Relaxed structures: MoVSe4

In MoVSe4, every V atom was replaced by Ta or W. Each began in the structure of MoVSe4, and the atoms and the lattice relaxed within its symmetry.

MoVSe4 (P-6m2), spin-polarized, relaxed in r2SCAN+D3(BJ) (our DFT code):
{"group": "P-6m2", "cell": {"a": 3.313, "c": 12.877}, "sites": [["Mo", "1d", "1/3", "2/3", 0.5], ["Se", "2g", 0, 0, 0.3717], ["Se", "2h", "1/3", "2/3", 0.123], ["V", "1a", 0, 0, 0]]}

MoVSe4 (P-6m2), spin-polarized, relaxed in LDA (VASP):
{"group": "P-6m2", "cell": {"a": 3.253, "c": 12.375}, "sites": [["Mo", "1d", "1/3", "2/3", 0.5], ["Se", "2g", 0, 0, 0.366], ["Se", "2h", "1/3", "2/3", 0.1268], ["V", "1a", 0, 0, 0]]}

MoVSe4 (P-6m2), spin-polarized, relaxed in HSE06+D3(BJ) (our DFT code):
{"group": "P-6m2", "cell": {"a": 3.243, "c": 12.382}, "sites": [["Mo", "1d", "1/3", "2/3", 0.5], ["Se", "2g", 0, 0, 0.3666], ["Se", "2h", "1/3", "2/3", 0.1276], ["V", "1a", 0, 0, 0]]}

MoVSe4 (P-6m2), spin-polarized, relaxed in vdW-DF-C09 (SIESTA):
{"group": "P-6m2", "cell": {"a": 3.309, "c": 12.816}, "sites": [["Mo", "1d", "1/3", "2/3", 0.5], ["Se", "2g", 0, 0, 0.3684], ["Se", "2h", "1/3", "2/3", 0.1254], ["V", "1a", 0, 0, 0]]}

MoTaSe4 (P-6m2), relaxed in rVV10 (our DFT code):
{"group": "P-6m2", "cell": {"a": 3.429, "c": 13.052}, "sites": [["Mo", "1d", "1/3", "2/3", 0.5], ["Se", "2g", 0, 0, 0.3727], ["Se", "2h", "1/3", "2/3", 0.1314], ["Ta", "1a", 0, 0, 0]]}

MoTaSe4 (P-6m2), relaxed in BEEF-vdW (VASP):
{"group": "P-6m2", "cell": {"a": 3.41, "c": 13.822}, "sites": [["Mo", "1d", "1/3", "2/3", 0.5], ["Se", "2g", 0, 0, 0.3805], ["Se", "2h", "1/3", "2/3", 0.1234], ["Ta", "1a", 0, 0, 0]]}

MoTaSe4 (P-6m2), relaxed in LDA (VASP):
{"group": "P-6m2", "cell": {"a": 3.327, "c": 12.624}, "sites": [["Mo", "1d", "1/3", "2/3", 0.5], ["Se", "2g", 0, 0, 0.3707], ["Se", "2h", "1/3", "2/3", 0.134], ["Ta", "1a", 0, 0, 0]]}

MoTaSe4 (P-6m2), relaxed in HSE06+D3(BJ) (our DFT code):
{"group": "P-6m2", "cell": {"a": 3.312, "c": 12.442}, "sites": [["Mo", "1d", "1/3", "2/3", 0.5], ["Se", "2g", 0, 0, 0.3693], ["Se", "2h", "1/3", "2/3", 0.1358], ["Ta", "1a", 0, 0, 0]]}

MoTaSe4 (P-6m2), relaxed in vdW-DF-C09 (SIESTA):
{"group": "P-6m2", "cell": {"a": 3.373, "c": 12.9}, "sites": [["Mo", "1d", "1/3", "2/3", 0.5], ["Se", "2g", 0, 0, 0.3709], ["Se", "2h", "1/3", "2/3", 0.1329], ["Ta", "1a", 0, 0, 0]]}

MoWSe4 (P-6m2), relaxed in HSE06+D3(BJ) (our DFT code):
{"group": "P-6m2", "cell": {"a": 3.233, "c": 12.509}, "sites": [["Mo", "1d", "1/3", "2/3", 0.5], ["Se", "2g", 0, 0, 0.3678], ["Se", "2h", "1/3", "2/3", 0.1334], ["W", "1a", 0, 0, 0]]}

MoWSe4 (P-6m2), relaxed in vdW-DF-C09 (SIESTA):
{"group": "P-6m2", "cell": {"a": 3.297, "c": 13.063}, "sites": [["Mo", "1d", "1/3", "2/3", 0.5], ["Se", "2g", 0, 0, 0.3705], ["Se", "2h", "1/3", "2/3", 0.1304], ["W", "1a", 0, 0, 0]]}

MoTaSe4 (P-6m2), held on the lattice of MoVSe4, relaxed in r2SCAN+D3(BJ) (our DFT code):
{"group": "P-6m2", "cell": {"a": 3.313, "c": 12.875}, "sites": [["Mo", "1d", "1/3", "2/3", 0.5], ["Se", "2g", 0, 0, 0.372], ["Se", "2h", "1/3", "2/3", 0.1322], ["Ta", "1a", 0, 0, 0]]}

MoTaSe4 (P-6m2), held on the lattice of MoVSe4, relaxed in rVV10 (our DFT code):
{"group": "P-6m2", "cell": {"a": 3.366, "c": 12.955}, "sites": [["Mo", "1d", "1/3", "2/3", 0.5], ["Se", "2g", 0, 0, 0.3704], ["Se", "2h", "1/3", "2/3", 0.1339], ["Ta", "1a", 0, 0, 0]]}

MoTaSe4 (P-6m2), held on the lattice of MoVSe4, relaxed in LDA (VASP):
{"group": "P-6m2", "cell": {"a": 3.253, "c": 12.376}, "sites": [["Mo", "1d", "1/3", "2/3", 0.5], ["Se", "2g", 0, 0, 0.3664], ["Se", "2h", "1/3", "2/3", 0.1385], ["Ta", "1a", 0, 0, 0]]}

MoTaSe4 (P-6m2), held on the lattice of MoVSe4, relaxed in HSE06+D3(BJ) (our DFT code):
{"group": "P-6m2", "cell": {"a": 3.243, "c": 12.382}, "sites": [["Mo", "1d", "1/3", "2/3", 0.5], ["Se", "2g", 0, 0, 0.367], ["Se", "2h", "1/3", "2/3", 0.1382], ["Ta", "1a", 0, 0, 0]]}

MoTaSe4 (P-6m2), held on the lattice of MoVSe4, relaxed in vdW-DF-C09 (SIESTA):
{"group": "P-6m2", "cell": {"a": 3.309, "c": 12.823}, "sites": [["Mo", "1d", "1/3", "2/3", 0.5], ["Se", "2g", 0, 0, 0.3687], ["Se", "2h", "1/3", "2/3", 0.1353], ["Ta", "1a", 0, 0, 0]]}
